Crystal record: NiGeAs (F-43m)

NiGeAs was derived from NiSiAs (F-43m; itself made from NiSi2 by substitution) by replacing Si by Ge.

Structure relaxed by LDA in the program VASP. Relaxed separately: the machine-learned potential SevenNet-0, r2SCAN (our DFT code) and PBEsol (GPAW).

Computing times, on virtual CPUs of a shared Intel Xeon (Granite Rapids) server
Method | k-points | One run
LDA (VASP) | 13×13×13 | not given
PBEsol (GPAW) | 13×13×13 | 83 s on 1 CPU
r2SCAN (our DFT code) | 13×13×13 | not given
SevenNet-0 | n/a | under 1 s on 1 CPU
One run is the wall time to compute the 3-atom cell from scratch, at fixed geometry with those k-points, plus any analysis of its bands, orbitals and charges, which differs between methods.

The density of states is a broadened average over interpolated bands, and can be 20% or more from the value at the Fermi level itself. The properties listed below are for a state with no moment on Ni. The Fermi velocity is from interpolated bands, which at times puts it 10 to 20% too low.

The crystal is cubic (F-43m). Its primitive cell in fractional coordinates:
a, b, c = 4.029, 4.029, 4.029 Å; α, β, γ = 60°, 60°, 60°
Ge 0.25 0.25 0.25
Ni 0 0 0
As 0.75 0.75 0.75

Property | Method and value
Formation energy (eV/atom) | LDA gives −0.180, SevenNet-0 gives −0.211, r2SCAN gives −0.066
Volume per atom (Å³) | LDA gives 15.41, SevenNet-0 gives 16.39, r2SCAN gives 15.97, PBEsol gives 15.78
Bulk modulus (GPa) | SevenNet-0 gives 114
Density of states at E_F (states/eV per atom) | LDA gives 0.58, r2SCAN gives 0.54, PBEsol gives 0.59
Highest phonon at Γ (cm⁻¹) | LDA gives 189, SevenNet-0 gives 169
Mean Fermi velocity (10⁵ m/s) | LDA gives 6.2, r2SCAN gives 6.5, PBEsol gives 6.1

It has no band gap in LDA.

At 0 K, LDA finds no imaginary vibration at the zone centre, though local-orbital PBE in the program CP2K finds almost no stiffness against one strain.